Relaxed structures: MgPd5Zn2

Films of MgPd5Zn2 with (100) faces were cut to different thicknesses. Each has the bulk's composition, and bare surfaces. Indices refer to the conventional cell of the ordered crystal (I4/mmm). On the tetragonal axes of the simpler crystal in which Mg and Pd aren't told apart, (100) is of the type {110}. The in-plane lattice was held at the bulk's, and all atoms relaxed.

The (100) surface of MgPd5Zn2 (I4/mmm), 4.1 Å film, relaxed in r2SCAN:
16
Lattice="13.808 0 0 0 4.1112 0 0 0 15.04" pbc="T T F"
Zn 3.363 2.056 6.305
Zn 10.445 2.056 6.305
Pd 4.871 0 6.506
Pd 8.937 0 6.506
Mg 6.904 2.056 6.508
Pd 1.926 0 6.675
Pd 11.882 0 6.675
Pd 0 2.056 6.765
Pd 6.904 0 8.275
Pd 4.978 2.056 8.365
Pd 8.83 2.056 8.365
Mg 0 0 8.532
Pd 2.033 2.056 8.534
Pd 11.775 2.056 8.534
Zn 3.541 0 8.735
Zn 10.267 0 8.735

The (100) surface of MgPd5Zn2 (I4/mmm), 4.1 Å film, relaxed in PBEsol:
16
Lattice="13.7733 0 0 0 4.0803 0 0 0 15.04" pbc="T T F"
Zn 3.316 2.04 6.3
Zn 10.458 2.04 6.3
Mg 6.887 2.04 6.416
Pd 4.829 0 6.484
Pd 8.945 0 6.484
Pd 1.888 0 6.732
Pd 11.886 0 6.732
Pd 0 2.04 6.841
Pd 6.887 0 8.199
Pd 4.999 2.04 8.308
Pd 8.774 2.04 8.308
Mg 0 0 8.624
Pd 2.058 2.04 8.556
Pd 11.715 2.04 8.556
Zn 3.571 0 8.74
Zn 10.202 0 8.74

The (100) surface of MgPd5Zn2 (I4/mmm), 6.1 Å film, relaxed in r2SCAN:
24
Lattice="13.808 0 0 0 4.1112 0 0 0 17.08" pbc="T T F"
Zn 3.367 2.056 6.382
Zn 10.441 2.056 6.382
Pd 1.853 0 6.514
Pd 11.955 0 6.514
Pd 0 2.056 6.526
Pd 4.928 0 6.578
Pd 8.88 0 6.578
Mg 6.904 2.056 6.662
Mg 0 0 8.54
Zn 3.357 0 8.54
Pd 6.904 0 8.54
Zn 10.451 0 8.54
Pd 1.843 2.056 8.54
Pd 4.947 2.056 8.54
Pd 8.861 2.056 8.54
Pd 11.965 2.056 8.54
Mg 6.904 2.056 10.418
Pd 4.928 0 10.502
Pd 8.88 0 10.502
Pd 1.853 0 10.566
Pd 11.955 0 10.566
Pd 0 2.056 10.554
Zn 3.367 2.056 10.698
Zn 10.441 2.056 10.698

The (100) surface of MgPd5Zn2 (I4/mmm), 6.1 Å film, relaxed in PBEsol:
24
Lattice="13.7733 0 0 0 4.0803 0 0 0 17.08" pbc="T T F"
Zn 3.355 2.04 6.39
Zn 10.418 2.04 6.39
Pd 1.832 0 6.531
Pd 11.941 0 6.531
Pd 0 2.04 6.54
Pd 4.917 0 6.599
Pd 8.856 0 6.599
Mg 6.887 2.04 6.651
Mg 0 0 8.54
Zn 3.344 0 8.54
Pd 6.887 0 8.54
Zn 10.429 0 8.54
Pd 1.832 2.04 8.54
Pd 4.942 2.04 8.54
Pd 8.831 2.04 8.54
Pd 11.941 2.04 8.54
Mg 6.887 2.04 10.429
Pd 1.832 0 10.549
Pd 4.917 0 10.481
Pd 8.856 0 10.481
Pd 11.941 0 10.549
Pd 0 2.04 10.54
Zn 3.355 2.04 10.69
Zn 10.418 2.04 10.69

The (100) surface of MgPd5Zn2 (I4/mmm), 8.2 Å film, relaxed in r2SCAN:
32
Lattice="13.808 0 0 0 4.1112 0 0 0 19.12" pbc="T T F"
Zn 3.322 2.056 6.359
Zn 10.486 2.056 6.359
Pd 4.879 0 6.517
Pd 8.929 0 6.517
Mg 6.904 2.056 6.527
Pd 1.84 0 6.594
Pd 11.968 0 6.594
Pd 0 2.056 6.623
Pd 6.904 0 8.387
Pd 4.99 2.056 8.436
Pd 8.818 2.056 8.436
Zn 3.407 0 8.573
Zn 10.401 0 8.573
Pd 1.846 2.056 8.591
Pd 11.962 2.056 8.591
Mg 0 0 8.666
Pd 5.058 0 10.529
Pd 8.75 0 10.529
Zn 3.497 2.056 10.547
Mg 6.904 2.056 10.454
Zn 10.311 2.056 10.547
Pd 1.914 0 10.684
Pd 11.894 0 10.684
Pd 0 2.056 10.733
Pd 6.904 0 12.497
Pd 5.064 2.056 12.526
Pd 8.744 2.056 12.526
Mg 0 0 12.593
Pd 2.025 2.056 12.603
Pd 11.783 2.056 12.603
Zn 3.582 0 12.761
Zn 10.226 0 12.761

The (100) surface of MgPd5Zn2 (I4/mmm), 8.2 Å film, relaxed in PBEsol:
32
Lattice="13.7733 0 0 0 4.0803 0 0 0 19.12" pbc="T T F"
Zn 3.291 2.04 6.377
Zn 10.482 2.04 6.377
Pd 4.853 0 6.54
Pd 8.92 0 6.54
Mg 6.887 2.04 6.512
Pd 1.807 0 6.629
Pd 11.966 0 6.629
Pd 0 2.04 6.65
Pd 6.887 0 8.377
Pd 4.98 2.04 8.428
Pd 8.793 2.04 8.428
Zn 3.391 0 8.587
Zn 10.382 0 8.587
Pd 1.83 2.04 8.607
Pd 11.943 2.04 8.607
Mg 0 0 8.703
Mg 6.887 2.04 10.417
Pd 5.057 0 10.513
Pd 8.717 0 10.513
Zn 3.496 2.04 10.533
Zn 10.278 2.04 10.533
Pd 1.907 0 10.692
Pd 11.866 0 10.692
Pd 0 2.04 10.743
Pd 6.887 0 12.47
Pd 5.08 2.04 12.491
Pd 8.694 2.04 12.491
Mg 0 0 12.608
Pd 2.033 2.04 12.58
Pd 11.74 2.04 12.58
Zn 3.595 0 12.743
Zn 10.178 0 12.743

The (100) surface of MgPd5Zn2 (I4/mmm), 10.2 Å film, relaxed in r2SCAN:
40
Lattice="13.808 0 0 0 4.1112 0 0 0 21.16" pbc="T T F"
Zn 3.396 2.056 6.368
Zn 10.412 2.056 6.368
Pd 1.895 0 6.529
Pd 4.945 0 6.545
Pd 8.863 0 6.545
Pd 11.913 0 6.529
Pd 0 2.056 6.561
Mg 6.904 2.056 6.602
Mg 0 0 8.509
Pd 6.904 0 8.494
Pd 1.876 2.056 8.52
Pd 4.998 2.056 8.514
Pd 8.81 2.056 8.514
Pd 11.932 2.056 8.52
Zn 3.429 0 8.551
Zn 10.379 0 8.551
Pd 1.846 0 10.58
Pd 5.028 0 10.58
Pd 8.78 0 10.58
Pd 11.962 0 10.58
Pd 0 2.056 10.58
Zn 3.442 2.056 10.58
Mg 6.904 2.056 10.58
Zn 10.366 2.056 10.58
Zn 3.429 0 12.608
Zn 10.379 0 12.608
Pd 1.876 2.056 12.64
Pd 4.998 2.056 12.646
Pd 8.81 2.056 12.646
Pd 11.932 2.056 12.64
Mg 0 0 12.651
Pd 6.904 0 12.666
Pd 1.895 0 14.631
Pd 4.945 0 14.615
Pd 8.863 0 14.615
Pd 11.913 0 14.631
Pd 0 2.056 14.599
Mg 6.904 2.056 14.558
Zn 3.396 2.056 14.792
Zn 10.412 2.056 14.792

The (100) surface of MgPd5Zn2 (I4/mmm), 10.2 Å film, relaxed in PBEsol:
40
Lattice="13.7733 0 0 0 4.0803 0 0 0 21.16" pbc="T T F"
Zn 3.378 2.04 6.39
Zn 10.395 2.04 6.39
Pd 1.872 0 6.568
Pd 4.928 0 6.579
Pd 8.846 0 6.579
Pd 11.901 0 6.568
Pd 0 2.04 6.597
Mg 6.887 2.04 6.597
Mg 0 0 8.542
Pd 6.887 0 8.5
Pd 1.868 2.04 8.537
Pd 4.995 2.04 8.521
Pd 8.779 2.04 8.521
Pd 11.905 2.04 8.537
Zn 3.421 0 8.574
Zn 10.352 0 8.574
Pd 1.84 0 10.58
Pd 5.031 0 10.58
Pd 8.742 0 10.58
Pd 11.933 0 10.58
Pd 0 2.04 10.58
Zn 3.443 2.04 10.58
Mg 6.887 2.04 10.58
Zn 10.33 2.04 10.58
Mg 0 0 12.618
Zn 3.421 0 12.586
Zn 10.352 0 12.586
Pd 1.868 2.04 12.623
Pd 4.995 2.04 12.639
Pd 8.779 2.04 12.639
Pd 11.905 2.04 12.623
Pd 6.887 0 12.66
Pd 1.872 0 14.592
Pd 4.928 0 14.581
Pd 8.846 0 14.581
Pd 11.901 0 14.592
Pd 0 2.04 14.563
Mg 6.887 2.04 14.563
Zn 3.378 2.04 14.77
Zn 10.395 2.04 14.77
